Relaxed structures: CsErCdTe3

A uniaxial stress strained CsErCdTe3 along [001]. Positive strain is tensile. The atoms and the rest of the lattice relaxed, so that the only stress is the imposed one.

CsErCdTe3 (Cmcm), spin-polarized, relaxed in PBEsol:
{"group": "Cmcm", "cell": {"a": 4.398, "b": 16.969, "c": 11.577}, "sites": [["Cd", "4c", 0, 0.4611, 0.25], ["Cs", "4c", 0, 0.2498, 0.75], ["Er", "4a", 0, 0, 0], ["Te", "4c", 0, 0.0667, 0.25], ["Te", "8f", 0, 0.3763, 0.045]]}

CsErCdTe3 (Cmcm), -0.75% uniaxial strain along [001], spin-polarized, relaxed in PBEsol:
{"group": "Cmcm", "cell": {"a": 4.403, "b": 17.01, "c": 11.49}, "sites": [["Cd", "4c", 0, 0.4621, 0.25], ["Cs", "4c", 0, 0.2493, 0.75], ["Er", "4a", 0, 0, 0], ["Te", "4c", 0, 0.0674, 0.25], ["Te", "8f", 0, 0.3766, 0.0445]]}

CsErCdTe3 (Cmcm), +0.75% uniaxial strain along [001], spin-polarized, relaxed in PBEsol:
{"group": "Cmcm", "cell": {"a": 4.394, "b": 16.93, "c": 11.664}, "sites": [["Cd", "4c", 0, 0.4603, 0.25], ["Cs", "4c", 0, 0.2503, 0.75], ["Er", "4a", 0, 0, 0], ["Te", "4c", 0, 0.0661, 0.25], ["Te", "8f", 0, 0.376, 0.0455]]}

CsErCdTe3 (Cmcm), +1.5% uniaxial strain along [001], spin-polarized, relaxed in PBEsol:
{"group": "Cmcm", "cell": {"a": 4.389, "b": 16.893, "c": 11.75}, "sites": [["Cd", "4c", 0, 0.4595, 0.25], ["Cs", "4c", 0, 0.2507, 0.75], ["Er", "4a", 0, 0, 0], ["Te", "4c", 0, 0.0655, 0.25], ["Te", "8f", 0, 0.3758, 0.0461]]}

CsErCdTe3 (Cmcm), +1.5% uniaxial strain along [001], other dimensions held, spin-polarized, relaxed in PBEsol:
{"group": "Cmcm", "cell": {"a": 4.398, "b": 16.97, "c": 11.75}, "sites": [["Cd", "4c", 0, 0.4602, 0.25], ["Cs", "4c", 0, 0.2504, 0.75], ["Er", "4a", 0, 0, 0], ["Te", "4c", 0, 0.0655, 0.25], ["Te", "8f", 0, 0.3765, 0.0463]]}
